Relaxed structures: NaPt4Sb2

In NaPt4Sb2, every Pt atom was replaced by Zn, Pd, Ag or Au. Each began in the structure of NaPt4Sb2, and the atoms and the lattice relaxed within its symmetry.

NaZn4Sb2 (R-3m), unstable to distortion according to a learned potential, relaxed in PBE:
{"group": "R-3m", "cell": {"a": 4.831, "c": 23.838}, "sites": [["Na", "3a", 0, 0, 0], ["Sb", "6c", 0, 0, 0.2505], ["Zn", "6c", 0, 0, 0.1343], ["Zn", "6c", 0, 0, 0.4466]]}

NaPd4Sb2 (R-3m), relaxed in PBE:
{"group": "R-3m", "cell": {"a": 4.567, "c": 23.644}, "sites": [["Na", "3a", 0, 0, 0], ["Pd", "6c", 0, 0, 0.1392], ["Pd", "6c", 0, 0, 0.4356], ["Sb", "6c", 0, 0, 0.2501]]}

NaAu4Sb2 (R-3m), held on the lattice of NaPt4Sb2, relaxed in r2SCAN:
{"group": "R-3m", "cell": {"a": 4.466, "c": 24.289}, "sites": [["Au", "6c", 0, 0, 0.1446], ["Au", "6c", 0, 0, 0.4254], ["Na", "3a", 0, 0, 0], ["Sb", "6c", 0, 0, 0.2627]]}

NaAu4Sb2 (R-3m), held on the lattice of NaPt4Sb2, relaxed in PBE:
{"group": "R-3m", "cell": {"a": 4.513, "c": 24.327}, "sites": [["Au", "6c", 0, 0, 0.1442], ["Au", "6c", 0, 0, 0.4257], ["Na", "3a", 0, 0, 0], ["Sb", "6c", 0, 0, 0.2631]]}
